Relaxed structures: FeGa3

Films of FeGa3 were cut with (001) or (100) faces. Each has the bulk's composition, and bare surfaces. The in-plane lattice was held at the bulk's, and all atoms relaxed.

The (001) surface of FeGa3 (P42/mnm), 9.7 Å film, relaxed in PBEsol (GPAW) (doubtful):
24
Lattice="6.2024 0 0 0 6.2024 0 0 0 22.5571" pbc="T T F"
Ga 4.138 2.064 6.551
Ga 2.064 4.138 6.551
Ga 3.101 0 7.858
Ga 0 3.101 7.858
Fe 2.245 2.245 8.131
Fe 3.957 3.957 8.131
Ga 4.147 2.056 9.607
Ga 2.056 4.147 9.607
Ga 0.973 0.973 9.666
Ga 5.229 5.229 9.666
Ga 3.101 0 11.279
Fe 5.276 0.926 11.279
Ga 0 3.101 11.279
Fe 0.926 5.276 11.279
Ga 0.973 0.973 12.891
Ga 4.147 2.056 12.95
Ga 2.056 4.147 12.95
Ga 5.229 5.229 12.891
Fe 2.245 2.245 14.426
Fe 3.957 3.957 14.426
Ga 3.101 0 14.7
Ga 0 3.101 14.7
Ga 4.138 2.064 16.006
Ga 2.064 4.138 16.006
